Trigonal MoNb4CN4 from first principles

MoNb4CN4 was modelled from TaNb4CN4 (P3m1; itself made from NbN by substitution) by replacing Ta by Mo.

Our DFT code relaxed the cell in r2SCAN, with our DFT code's soft PAW datasets, plane waves to 500 eV, Gaussian smearing of 0.1 eV. A copy was also relaxed with PBEsol (our DFT code) and the machine-learned potential MACE-MPA-0.

Computing times, on virtual CPUs of a shared AMD EPYC server
Method | k-points | One run
r2SCAN (our DFT code) | 13×13×2 | 40 s on 1 CPU
PBEsol (our DFT code) | 13×13×2 | 32 s on 1 CPU
TPSS (Quantum ESPRESSO) | 13×13×2 | not given
TASK (VASP) | 13×13×2 | not given
HSE06 (our DFT code) | 12×12×2 | 48 s on 4 CPUs
HISS (our DFT code) | 12×12×2 | 52 s on 4 CPUs
MACE-MPA-0 | n/a | under 1 s on 1 CPU
One run is the wall time to compute the 10-atom cell from scratch, at fixed geometry with those k-points, plus any analysis of its bands, orbitals and charges, which differs between methods.

The formation energy's elemental references include diamond-cubic C. The resistivity is only the part that phonons cause in a perfect, ordered crystal, by the Boltzmann equation with harmonic phonons and no thermal expansion. In tests, half of 74 compounds measured 1.1 to 2 times r2SCAN's value, or 1.2 to 2.1 times PBEsol's, in part from their defects. A quarter measured more, carbides often several times as much, and a few about a third less than was computed. The mean over directions is the inverse of the mean conductivity, and is near a polycrystal's value.

The crystal is trigonal (P3m1). Its primitive cell in POSCAR format:
MoNb4CN4
1.0
2.9542 0 0
-1.4771 2.5584 0
0 0 14.3121
C N Nb Mo
1 4 4 1
Direct
0.6667 0.3333 0.8015
0.6667 0.3333 0.0079
0.6667 0.3333 0.1977
0.6667 0.3333 0.3972
0.6667 0.3333 0.5967
0 0 0.2983
0 0 0.4992
0 0 0.701
0 0 0.9001
0 0 0.1003

Method | Formation energy (eV/atom) | Volume per atom (Å³) | Resistivity from phonons at 300 K (mean over directions), in μΩ cm | Bulk modulus (GPa)
r2SCAN | −0.974 | 10.82 | 50.3 | n/a
PBEsol | −0.981 | 10.61 | 37.0 | 335
MACE-MPA-0 | −0.744 | 10.89 | n/a | 364

It has no band gap in r2SCAN, and the states at the Fermi level are mainly Nb d and Mo d. It has none in HSE06 or HISS either.

At 0 K, r2SCAN finds no imaginary vibration in a supercell of 500 atoms.